TlBiSSe (P4/mmm)

The starting structure is that of TlBiSe2 (P4/mmm), with 1/2 of the Se replaced by S in one ordered arrangement.

The geometry is from PBE (VASP, 520 eV cutoff) under symmetry constraints. Values from the machine-learned potential SevenNet-l3i5 follow a separate relaxation.

Computing times, on virtual CPUs of a shared server
Method | k-points | One run
PBE (VASP) | 8×8×6 | 81 s on 1 CPU
r2SCAN (VASP) | 8×8×6 | 7 min on 1 CPU
SevenNet-l3i5 | n/a | under 1 s on 1 CPU
One run is the wall time to compute the 4-atom cell from scratch, at fixed geometry with those k-points, plus any analysis of its bands, orbitals and charges, which differs between methods.

A machine-learned potential finds that this structure, once disturbed, distorts and gains at least 92 meV per atom. The density of states is a broadened average over interpolated bands, and can be 20% or more from the value at the Fermi level itself. The formation energy's elemental references include the S8 molecule. The Fermi velocity is from interpolated bands, which at times puts it 10 to 20% too low.

The crystal is tetragonal, P4/mmm (No. 123), with a = 4.313 Å, c = 5.929 Å. Its sites are S 1c (1/2, 1/2, 0); Se 1b (0, 0, 1/2); Tl 1a (0, 0, 0); Bi 1d (1/2, 1/2, 1/2).

Formation energy (eV/atom): PBE gives −0.234, SevenNet-l3i5 gives −0.243
Volume per atom (Å³): PBE gives 27.57, SevenNet-l3i5 gives 27.60
Bulk modulus (GPa): SevenNet-l3i5 gives 51
Density of states at E_F (states/eV per atom): PBE gives 0.41
Mean Fermi velocity (10⁵ m/s): PBE gives 4.3

It has no band gap in PBE. With 11×11×8 k-points in place of 8×8×6, PBE gives a density of states at E_F of 0.35 states/eV per atom and a mean Fermi velocity of 4.9 × 10⁵ m/s.

A sample of this composition has been made, with a cell that fits R-3m (Le Mardelé et al., 2023).

At 0 K, SevenNet-l3i5 finds it unstable, with imaginary vibration at the zone centre (down to 168i cm⁻¹).